Relaxed structures: W2Ni

Films of W2Ni were cut with (001), (100), (110) or (101) faces. Each has the bulk's composition, and bare surfaces. Indices refer to the conventional cell of the ordered crystal (I4/mmm). On the tetragonal axes of the simpler crystal in which Ni and W aren't told apart, (001) is of the type {001}, (100) is of the type {100}, (110) is of the type {110} and (101) is of the type {301}. The in-plane lattice was held at the bulk's, and all atoms relaxed.

The (001) surface of W2Ni (I4/mmm), 8.3 Å film, relaxed in PBEsol (GPAW):
6
Lattice="3.1936 0 0 0 3.1936 0 0 0 19.8988" pbc="T T F"
W 0 0 6.733
Ni 1.597 1.597 7.712
W 0 0 9.183
W 1.597 1.597 10.716
Ni 0 0 12.187
W 1.597 1.597 13.166

The (100) surface of W2Ni (I4/mmm), 8.0 Å film, relaxed in PBEsol (GPAW):
15
Lattice="8.312 0 0 0 3.1936 0 0 0 19.3889" pbc="T T F"
W 1.282 1.597 6.658
Ni 4.156 1.597 6.692
W 7.03 1.597 6.658
W 2.728 0 8.019
W 5.584 0 8.019
Ni 0 0 8.234
W 1.392 1.597 9.694
Ni 4.156 1.597 9.694
W 6.92 1.597 9.694
Ni 0 0 11.154
W 2.728 0 11.37
W 5.584 0 11.37
W 1.282 1.597 12.731
Ni 4.156 1.597 12.697
W 7.03 1.597 12.731

The (110) surface of W2Ni (I4/mmm), 9.0 Å film, relaxed in PBEsol (GPAW):
12
Lattice="4.5164 0 0 -2.2582 4.156 0 0 0 19.7764" pbc="T T F"
Ni 2.258 0 6.533
W 0 1.364 6.581
W 2.258 2.792 6.581
Ni 0 0 8.746
W 2.258 1.384 8.751
W 0 2.772 8.751
Ni 2.258 0 11.031
W 0 1.384 11.025
W 2.258 2.772 11.025
Ni 0 0 13.243
W 2.258 1.364 13.196
W 0 2.792 13.196

The (101) surface of W2Ni (I4/mmm), 8.9 Å film, relaxed in PBEsol (GPAW):
9
Lattice="3.1936 0 0 -1.5968 4.4522 0 0 0 20.9639" pbc="T T F"
W 0 4.089 6.904
Ni 0 1.515 7.276
W 1.597 2.968 8.537
W 1.597 0.442 9.337
Ni 0 2.289 10.482
W 1.597 4.136 11.626
W 1.597 1.61 12.427
Ni 0 3.063 13.688
W 0 0.489 14.06
